Relaxed structures: Sn3Si5

In Sn3Si5, one Sn atom in 15 (site 1 of 2) was replaced by C, Ge or As. All runs used one cell of 40 atoms, in which the atoms and the lattice relaxed.

Sn3Si5 (I-42m), relaxed in r2SCAN+rVV10:
{"group": "I-42m", "cell": {"a": 5.849, "c": 11.685}, "sites": [["Si", "2a", 0, 0, 0], ["Si", "8i", 0.2325, 0.2325, 0.1187], ["Sn", "2b", 0, 0, 0.5], ["Sn", "4d", 0, 0.5, 0.25]]}

C substituting for Sn (site 1 of 2) in Sn3Si5 (I-42m), 1 in 15, relaxed in r2SCAN:
{"group": "I-4", "cell": {"a": 12.919, "c": 11.529}, "sites": [["C", "2a", 0, 0, 0], ["Si", "2d", 0, 0.5, 0.75], ["Si", "8g", 0.0328, 0.1225, 0.1015], ["Si", "8g", 0.0423, 0.6387, 0.8729], ["Si", "8g", 0.058, 0.6647, 0.3605], ["Si", "8g", 0.0606, 0.1474, 0.6328], ["Si", "8g", 0.0975, 0.8084, 0.2372], ["Si", "8g", 0.2431, 0.7468, 0.1373], ["Sn", "2b", 0, 0, 0.5], ["Sn", "2c", 0, 0.5, 0.25], ["Sn", "8g", 0.095, 0.8053, 0.7619], ["Sn", "8g", 0.0951, 0.3016, 0.4983], ["Sn", "8g", 0.1049, 0.2921, 0.0016]]}

C substituting for Sn (site 1 of 2) in Sn3Si5 (I-42m), 1 in 15, relaxed in PBEsol:
{"group": "I-4", "cell": {"a": 12.871, "c": 11.489}, "sites": [["C", "2a", 0, 0, 0], ["Si", "2d", 0, 0.5, 0.75], ["Si", "8g", 0.0325, 0.1218, 0.1007], ["Si", "8g", 0.0415, 0.6387, 0.8735], ["Si", "8g", 0.0585, 0.6652, 0.3597], ["Si", "8g", 0.061, 0.1474, 0.6329], ["Si", "8g", 0.0969, 0.8088, 0.2361], ["Si", "8g", 0.2433, 0.746, 0.1381], ["Sn", "2b", 0, 0, 0.5], ["Sn", "2c", 0, 0.5, 0.25], ["Sn", "8g", 0.0946, 0.3021, 0.4982], ["Sn", "8g", 0.0946, 0.8057, 0.7627], ["Sn", "8g", 0.1061, 0.2916, 0.0021]]}

C substituting for Sn (site 1 of 2) in Sn3Si5 (I-42m), 1 in 15, relaxed in r2SCAN+rVV10:
{"group": "I-4", "cell": {"a": 12.883, "c": 11.497}, "sites": [["C", "2a", 0, 0, 0], ["Si", "2d", 0, 0.5, 0.75], ["Si", "8g", 0.0328, 0.1224, 0.1014], ["Si", "8g", 0.042, 0.6387, 0.8731], ["Si", "8g", 0.0581, 0.6649, 0.3602], ["Si", "8g", 0.0607, 0.1474, 0.6328], ["Si", "8g", 0.0973, 0.8085, 0.2368], ["Si", "8g", 0.2432, 0.7466, 0.1374], ["Sn", "2b", 0, 0, 0.5], ["Sn", "2c", 0, 0.5, 0.25], ["Sn", "8g", 0.0949, 0.3018, 0.4983], ["Sn", "8g", 0.095, 0.8054, 0.7621], ["Sn", "8g", 0.1053, 0.2921, 0.0019]]}

Ge substituting for Sn (site 1 of 2) in Sn3Si5 (I-42m), 1 in 15, relaxed in r2SCAN:
{"group": "I-4", "cell": {"a": 13.066, "c": 11.665}, "sites": [["Ge", "2a", 0, 0, 0], ["Si", "2d", 0, 0.5, 0.75], ["Si", "8g", 0.0374, 0.1455, 0.1233], ["Si", "8g", 0.0453, 0.6393, 0.8698], ["Si", "8g", 0.0546, 0.6615, 0.3665], ["Si", "8g", 0.0605, 0.1467, 0.6318], ["Si", "8g", 0.0993, 0.802, 0.2468], ["Si", "8g", 0.2406, 0.7515, 0.1329], ["Sn", "2b", 0, 0, 0.5], ["Sn", "2c", 0, 0.5, 0.25], ["Sn", "8g", 0.0987, 0.8015, 0.7533], ["Sn", "8g", 0.0987, 0.3004, 0.4997], ["Sn", "8g", 0.1015, 0.2982, 0.0004]]}

Ge substituting for Sn (site 1 of 2) in Sn3Si5 (I-42m), 1 in 15, relaxed in PBEsol:
{"group": "I-4", "cell": {"a": 13.026, "c": 11.628}, "sites": [["Ge", "2a", 0, 0, 0], ["Si", "2d", 0, 0.5, 0.75], ["Si", "8g", 0.0374, 0.1455, 0.1232], ["Si", "8g", 0.0452, 0.6393, 0.8698], ["Si", "8g", 0.0546, 0.6616, 0.3664], ["Si", "8g", 0.0606, 0.1467, 0.6318], ["Si", "8g", 0.0992, 0.802, 0.2466], ["Si", "8g", 0.2407, 0.7514, 0.1331], ["Sn", "2b", 0, 0, 0.5], ["Sn", "2c", 0, 0.5, 0.25], ["Sn", "8g", 0.0986, 0.8016, 0.7535], ["Sn", "8g", 0.0987, 0.3005, 0.4997], ["Sn", "8g", 0.1017, 0.2982, 0.0004]]}

Ge substituting for Sn (site 1 of 2) in Sn3Si5 (I-42m), 1 in 15, relaxed in r2SCAN+rVV10:
{"group": "I-4", "cell": {"a": 13.03, "c": 11.632}, "sites": [["Ge", "2a", 0, 0, 0], ["Si", "2d", 0, 0.5, 0.75], ["Si", "8g", 0.0374, 0.1455, 0.1232], ["Si", "8g", 0.0453, 0.6393, 0.8698], ["Si", "8g", 0.0546, 0.6616, 0.3665], ["Si", "8g", 0.0605, 0.1467, 0.6318], ["Si", "8g", 0.0993, 0.8021, 0.2467], ["Si", "8g", 0.2407, 0.7515, 0.133], ["Sn", "2b", 0, 0, 0.5], ["Sn", "2c", 0, 0.5, 0.25], ["Sn", "8g", 0.0986, 0.8015, 0.7534], ["Sn", "8g", 0.0987, 0.3005, 0.4997], ["Sn", "8g", 0.1016, 0.2982, 0.0004]]}

As substituting for Sn (site 1 of 2) in Sn3Si5 (I-42m), 1 in 15, relaxed in r2SCAN:
{"group": "I-4", "cell": {"a": 13.074, "c": 11.674}, "sites": [["As", "2a", 0, 0, 0], ["Si", "2d", 0, 0.5, 0.75], ["Si", "8g", 0.0383, 0.1478, 0.1258], ["Si", "8g", 0.0455, 0.6387, 0.87], ["Si", "8g", 0.055, 0.6615, 0.3655], ["Si", "8g", 0.0607, 0.1467, 0.6315], ["Si", "8g", 0.1004, 0.8022, 0.247], ["Si", "8g", 0.2409, 0.7507, 0.1336], ["Sn", "2b", 0, 0, 0.5], ["Sn", "2c", 0, 0.5, 0.25], ["Sn", "8g", 0.0975, 0.8007, 0.7532], ["Sn", "8g", 0.0982, 0.3005, 0.4991], ["Sn", "8g", 0.1021, 0.2985, 0.9993]]}

As substituting for Sn (site 1 of 2) in Sn3Si5 (I-42m), 1 in 15, relaxed in PBEsol:
{"group": "I-4", "cell": {"a": 13.028, "c": 11.655}, "sites": [["As", "2a", 0, 0, 0], ["Si", "2d", 0, 0.5, 0.75], ["Si", "8g", 0.0382, 0.1474, 0.1256], ["Si", "8g", 0.0451, 0.6387, 0.8701], ["Si", "8g", 0.0554, 0.6614, 0.3652], ["Si", "8g", 0.0607, 0.1468, 0.6314], ["Si", "8g", 0.1004, 0.8024, 0.2468], ["Si", "8g", 0.2409, 0.7501, 0.1339], ["Sn", "2b", 0, 0, 0.5], ["Sn", "2c", 0, 0.5, 0.25], ["Sn", "8g", 0.0973, 0.8006, 0.7534], ["Sn", "8g", 0.0977, 0.3009, 0.4991], ["Sn", "8g", 0.1025, 0.2981, 0.9992]]}

As substituting for Sn (site 1 of 2) in Sn3Si5 (I-42m), 1 in 15, relaxed in r2SCAN+rVV10:
{"group": "I-4", "cell": {"a": 13.03, "c": 11.652}, "sites": [["As", "2a", 0, 0, 0], ["Si", "2d", 0, 0.5, 0.75], ["Si", "8g", 0.0382, 0.1475, 0.1257], ["Si", "8g", 0.0453, 0.6387, 0.8701], ["Si", "8g", 0.0552, 0.6614, 0.3655], ["Si", "8g", 0.0607, 0.1468, 0.6314], ["Si", "8g", 0.1004, 0.8023, 0.247], ["Si", "8g", 0.2409, 0.7504, 0.1337], ["Sn", "2b", 0, 0, 0.5], ["Sn", "2c", 0, 0.5, 0.25], ["Sn", "8g", 0.0974, 0.8007, 0.7533], ["Sn", "8g", 0.0979, 0.3007, 0.4991], ["Sn", "8g", 0.1023, 0.2982, 0.9993]]}
